Relaxed structures: LiSr2RuO6

Films of LiSr2RuO6 with (100) faces were cut to different thicknesses. Each has the bulk's composition, and bare surfaces. The in-plane lattice was held at the bulk's, and all atoms relaxed.

The (100) surface of LiSr2RuO6 (I4/m), 5.4 Å film, spin-polarized, relaxed in r2SCAN:
20
Lattice="5.4787 0 0 0 7.9285 0 0 0 18.1731" pbc="T T F"
O 4.493 3.964 6.584
O 0.871 0 6.864
O 2.752 1.69 7.491
O 2.752 6.239 7.491
Li 2.921 3.964 7.638
Sr 5.259 1.983 7.657
Sr 5.259 5.945 7.657
Ru 2.369 0 7.979
O 1.253 3.964 8.636
O 4.08 0 8.994
O 4.138 3.964 9.179
O 1.486 0 9.537
Ru 0.371 3.964 10.195
Li 5.297 0 10.535
Sr 2.959 1.981 10.516
Sr 2.959 5.948 10.516
O 5.466 2.275 10.682
O 5.466 5.654 10.682
O 1.869 3.964 11.31
O 3.725 0 11.59

The (100) surface of LiSr2RuO6 (I4/m), 5.4 Å film, spin-polarized, relaxed in PBEsol:
20
Lattice="5.4492 0 0 0 7.8618 0 0 0 18.1731" pbc="T T F"
O 4.504 3.931 6.651
O 0.909 0 6.859
O 2.72 1.695 7.516
O 2.72 6.167 7.516
Sr 5.222 1.991 7.598
Li 2.917 3.931 7.576
Sr 5.222 5.871 7.598
Ru 2.357 0 8.016
O 1.235 3.931 8.613
O 4.06 0 8.924
O 4.114 3.931 9.249
O 1.49 0 9.56
Ru 0.367 3.931 10.157
Li 5.257 0 10.597
Sr 2.952 1.94 10.575
Sr 2.952 5.922 10.575
O 0.005 2.236 10.657
O 0.005 5.626 10.657
O 1.816 3.931 11.314
O 3.67 0 11.522

The (100) surface of LiSr2RuO6 (I4/m), 8.2 Å film, spin-polarized, relaxed in r2SCAN (doubtful: the cells may differ in a second way, such as a distortion that only some of them made, so their differences needn't come from the stated change):
30
Lattice="5.4787 0 0 0 7.9285 0 0 0 20.8979" pbc="T T F"
O 1.422 0 6.524
O 4.567 3.964 6.604
Li 2.904 3.964 7.701
Ru 2.567 0 7.838
Sr 0.043 2.114 7.753
Sr 0.043 5.815 7.753
O 2.65 1.878 7.854
O 2.65 6.05 7.854
O 4.37 0 7.968
O 1.308 3.964 9.058
O 4.135 3.964 9.111
O 1.717 0 9.424
Li 0 0 10.449
O 0 2.02 10.449
Sr 2.739 2.208 10.449
Ru 0 3.964 10.449
Sr 2.739 5.72 10.449
O 0 5.908 10.449
O 3.762 0 11.474
O 1.344 3.964 11.787
O 4.171 3.964 11.84
O 1.108 0 12.93
O 2.829 1.878 13.044
O 2.829 6.05 13.044
Ru 2.912 0 13.06
Sr 5.436 2.114 13.145
Sr 5.436 5.815 13.145
Li 2.575 3.964 13.197
O 0.911 3.964 14.294
O 4.056 0 14.374

The (100) surface of LiSr2RuO6 (I4/m), 8.2 Å film, spin-polarized, relaxed in PBEsol (doubtful: the cells may differ in a second way, such as a distortion that only some of them made, so their differences needn't come from the stated change):
30
Lattice="5.4492 0 0 0 7.8618 0 0 0 20.8979" pbc="T T F"
O 1.457 0 6.528
O 4.639 3.931 6.661
Li 2.981 3.931 7.63
Sr 0.083 2.102 7.726
Sr 0.083 5.76 7.726
Ru 2.587 0 7.858
O 2.673 1.873 7.868
O 2.673 5.989 7.868
O 4.387 0 7.988
O 1.305 3.931 9.06
O 4.11 3.931 9.154
O 1.731 0 9.44
Li 0 0 10.449
O 0 1.995 10.449
Sr 2.725 2.183 10.449
Ru 0 3.931 10.449
Sr 2.725 5.679 10.449
O 0 5.867 10.449
O 3.718 0 11.458
O 1.339 3.931 11.744
O 4.145 3.931 11.838
O 1.062 0 12.91
Ru 2.862 0 13.04
O 2.777 1.873 13.03
O 2.777 5.989 13.03
Sr 5.366 2.102 13.171
Sr 5.366 5.76 13.171
Li 2.469 3.931 13.268
O 0.81 3.931 14.237
O 3.992 0 14.37

The (100) surface of LiSr2RuO6 (I4/m), 10.9 Å film, spin-polarized, relaxed in r2SCAN:
40
Lattice="5.4787 0 0 0 7.9285 0 0 0 23.6228" pbc="T T F"
O 0.922 0 6.749
O 4.488 3.964 6.686
O 2.869 1.641 7.168
O 2.869 6.287 7.168
Ru 2.496 0 7.701
Li 2.83 3.964 7.664
Sr 5.351 2.006 7.787
Sr 5.351 5.923 7.787
O 4.075 0 8.78
O 1.231 3.964 8.85
O 1.568 0 9.243
O 4.024 3.964 9.156
Li 5.392 0 10.444
O 0.011 2.056 10.384
Ru 0.048 3.964 10.379
O 0.011 5.872 10.384
Sr 2.777 2.005 10.573
Sr 2.777 5.924 10.573
O 1.48 3.964 11.582
O 3.924 0 11.791
O 4.294 3.964 11.832
O 1.259 0 12.04
Sr 5.441 1.96 13.05
Sr 5.441 5.969 13.05
Ru 2.691 0 13.243
O 2.728 1.908 13.239
Li 2.826 3.964 13.179
O 2.728 6.02 13.239
O 1.171 3.964 14.38
O 4.194 0 14.467
O 1.508 0 14.773
O 4.143 3.964 14.843
Sr 2.867 1.959 15.835
Sr 2.867 5.97 15.835
Ru 0.243 3.964 15.922
Li 5.388 0 15.958
O 5.349 2.323 16.454
O 5.349 5.606 16.454
O 3.73 0 16.937
O 1.817 3.964 16.873

The (100) surface of LiSr2RuO6 (I4/m), 10.9 Å film, spin-polarized, relaxed in PBEsol:
40
Lattice="5.4492 0 0 0 7.8618 0 0 0 23.6228" pbc="T T F"
O 0.918 0 6.765
O 4.474 3.931 6.793
O 2.863 1.635 7.149
O 2.863 6.227 7.149
Li 2.82 3.931 7.644
Ru 2.49 0 7.713
Sr 5.316 2 7.76
Sr 5.316 5.862 7.76
O 4.083 0 8.756
O 1.205 3.931 8.855
O 3.97 3.931 9.212
O 1.579 0 9.26
Li 5.361 0 10.43
O 0.008 2.037 10.376
Ru 0.03 3.931 10.365
O 0.008 5.825 10.376
Sr 2.746 1.981 10.601
Sr 2.746 5.881 10.601
O 1.454 3.931 11.601
O 3.895 0 11.752
O 4.279 3.931 11.871
O 1.271 0 12.021
Sr 5.428 1.95 13.022
Sr 5.428 5.912 13.022
O 2.717 1.894 13.247
Li 2.813 3.931 13.193
O 2.717 5.968 13.247
Ru 2.695 0 13.258
O 4.204 0 14.411
O 1.145 3.931 14.363
O 1.52 0 14.768
O 4.091 3.931 14.867
Sr 2.858 1.931 15.863
Ru 0.235 3.931 15.91
Sr 2.858 5.931 15.863
Li 5.354 0 15.979
O 5.31 2.296 16.473
O 5.31 5.566 16.473
O 3.699 0 16.83
O 1.806 3.931 16.858
